Relaxed structures: VSi2

A uniaxial stress strained VSi2 along [0001]. Positive strain is tensile. The atoms and the rest of the lattice relaxed, so that the only stress is the imposed one.

VSi2 (P6222), -2% uniaxial strain along [0001], relaxed in r2SCAN (VASP):
{"group": "P6_222", "cell": {"a": 4.55, "c": 6.196}, "sites": [["Si", "6i", 0.1624, 0.3248, 0], ["V", "3c", 0, 0.5, "2/3"]]}

VSi2 (P6222), -2% uniaxial strain along [0001], relaxed in PBEsol (Quantum ESPRESSO):
{"group": "P6_222", "cell": {"a": 4.539, "c": 6.19}, "sites": [["Si", "6i", 0.1631, 0.3262, 0], ["V", "3c", 0, 0.5, "2/3"]]}

VSi2 (P6222), -1% uniaxial strain along [0001], relaxed in r2SCAN (VASP):
{"group": "P6_222", "cell": {"a": 4.542, "c": 6.259}, "sites": [["Si", "6i", 0.1624, 0.3249, 0], ["V", "3c", 0, 0.5, "2/3"]]}

VSi2 (P6222), -1% uniaxial strain along [0001], relaxed in PBEsol (Quantum ESPRESSO):
{"group": "P6_222", "cell": {"a": 4.531, "c": 6.253}, "sites": [["Si", "6i", 0.1631, 0.3262, 0], ["V", "3c", 0, 0.5, "2/3"]]}

VSi2 (P6222), +1% uniaxial strain along [0001], relaxed in r2SCAN (VASP):
{"group": "P6_222", "cell": {"a": 4.527, "c": 6.385}, "sites": [["Si", "6i", 0.1626, 0.3252, 0], ["V", "3c", 0, 0.5, "2/3"]]}

VSi2 (P6222), +1% uniaxial strain along [0001], relaxed in PBEsol (Quantum ESPRESSO):
{"group": "P6_222", "cell": {"a": 4.516, "c": 6.379}, "sites": [["Si", "6i", 0.1632, 0.3264, 0], ["V", "3c", 0, 0.5, "2/3"]]}

VSi2 (P6222), +2% uniaxial strain along [0001], relaxed in r2SCAN (VASP):
{"group": "P6_222", "cell": {"a": 4.519, "c": 6.449}, "sites": [["Si", "6i", 0.1627, 0.3254, 0], ["V", "3c", 0, 0.5, "2/3"]]}

VSi2 (P6222), +2% uniaxial strain along [0001], relaxed in PBEsol (Quantum ESPRESSO):
{"group": "P6_222", "cell": {"a": 4.509, "c": 6.442}, "sites": [["Si", "6i", 0.1633, 0.3265, 0], ["V", "3c", 0, 0.5, "2/3"]]}

VSi2 (P6222), +2% uniaxial strain along [0001], other dimensions held, relaxed in r2SCAN (VASP):
{"group": "P6_222", "cell": {"a": 4.534, "c": 6.449}, "sites": [["Si", "6i", 0.1626, 0.3252, 0], ["V", "3c", 0, 0.5, "2/3"]]}

VSi2 (P6222), +2% uniaxial strain along [0001], other dimensions held, relaxed in PBEsol (Quantum ESPRESSO):
{"group": "P6_222", "cell": {"a": 4.523, "c": 6.442}, "sites": [["Si", "6i", 0.1632, 0.3264, 0], ["V", "3c", 0, 0.5, "2/3"]]}
